Relaxed structures: Fe2IrZn

One point defect at a time was put into Fe2IrZn: Zn vacancy; Ir-on-Zn antisite. The perfect cell has 32 atoms. Its lattice was held, and the atoms relaxed.

Fe2IrZn (Cmmm), spin-polarized, relaxed in PBEsol:
{"group": "Cmmm", "cell": {"a": 5.123, "b": 7.412, "c": 2.615}, "sites": [["Fe", "4e", 0.25, 0.25, 0], ["Ir", "2c", 0, 0.5, 0.5], ["Zn", "2d", 0, 0, 0.5]]}

Fe2IrZn (Cmmm), spin-polarized, relaxed in r2SCAN (doubtful):
{"group": "Cmmm", "cell": {"a": 5.208, "b": 7.279, "c": 2.781}, "sites": [["Fe", "4e", 0.25, 0.25, 0], ["Ir", "2c", 0, 0.5, 0.5], ["Zn", "2d", 0, 0, 0.5]]}

A neutral Zn vacancy in Fe2IrZn (Cmmm), 32-atom cell, spin-polarized, relaxed in PBEsol:
{"group": "Fmmm", "cell": {"a": 10.246, "b": 10.458, "c": 14.824}, "sites": [["Fe", "32p", 0.1244, 0.1251, 0.1246], ["Fe", "32p", 0.1244, 0.1227, 0.3765], ["Ir", "8c", 0, 0.25, 0.25], ["Ir", "8e", 0.25, 0.25, 0], ["Ir", "8g", 0.247, 0, 0.5], ["Ir", "8i", 0, 0, 0.2511], ["Zn", "4a", 0, 0, 0], ["Zn", "8d", 0.25, 0, 0.25], ["Zn", "8f", 0.25, 0.25, 0.25], ["Zn", "8h", 0, 0.2419, 0.5]]}

A neutral Zn vacancy in Fe2IrZn (Cmmm), 32-atom cell, spin-polarized, relaxed in r2SCAN (doubtful):
{"group": "Fmmm", "cell": {"a": 10.415, "b": 11.125, "c": 14.557}, "sites": [["Fe", "32p", 0.1241, 0.1246, 0.1257], ["Fe", "32p", 0.1246, 0.1234, 0.3782], ["Ir", "8c", 0, 0.25, 0.25], ["Ir", "8e", 0.25, 0.25, 0], ["Ir", "8g", 0.2477, 0, 0], ["Ir", "8i", 0, 0, 0.2538], ["Zn", "4a", 0, 0, 0], ["Zn", "8d", 0.25, 0, 0.25], ["Zn", "8f", 0.25, 0.25, 0.25], ["Zn", "8h", 0, 0.2498, 0.5]]}

A neutral Ir-on-Zn antisite in Fe2IrZn (Cmmm), 32-atom cell, spin-polarized, relaxed in PBEsol:
{"group": "Fmmm", "cell": {"a": 10.246, "b": 10.458, "c": 14.824}, "sites": [["Fe", "32p", 0.1246, 0.125, 0.1247], ["Fe", "32p", 0.1249, 0.1241, 0.3751], ["Ir", "4b", 0, 0, 0.5], ["Ir", "8c", 0, 0.25, 0.25], ["Ir", "8e", 0.25, 0.25, 0], ["Ir", "8g", 0.248, 0, 0], ["Ir", "8i", 0, 0, 0.2494], ["Zn", "4a", 0, 0, 0], ["Zn", "8d", 0.25, 0, 0.25], ["Zn", "8f", 0.25, 0.25, 0.25], ["Zn", "8h", 0, 0.2487, 0.5]]}

A neutral Ir-on-Zn antisite in Fe2IrZn (Cmmm), 32-atom cell, spin-polarized, relaxed in r2SCAN (doubtful):
{"group": "Fmmm", "cell": {"a": 10.415, "b": 11.125, "c": 14.557}, "sites": [["Fe", "32p", 0.1249, 0.1225, 0.3744], ["Fe", "32p", 0.1261, 0.1269, 0.1241], ["Ir", "4b", 0, 0, 0.5], ["Ir", "8c", 0, 0.25, 0.25], ["Ir", "8e", 0.25, 0.25, 0], ["Ir", "8g", 0.2435, 0, 0], ["Ir", "8i", 0, 0, 0.2456], ["Zn", "4a", 0, 0, 0], ["Zn", "8d", 0.25, 0, 0.25], ["Zn", "8f", 0.25, 0.25, 0.25], ["Zn", "8h", 0, 0.2436, 0.5]]}
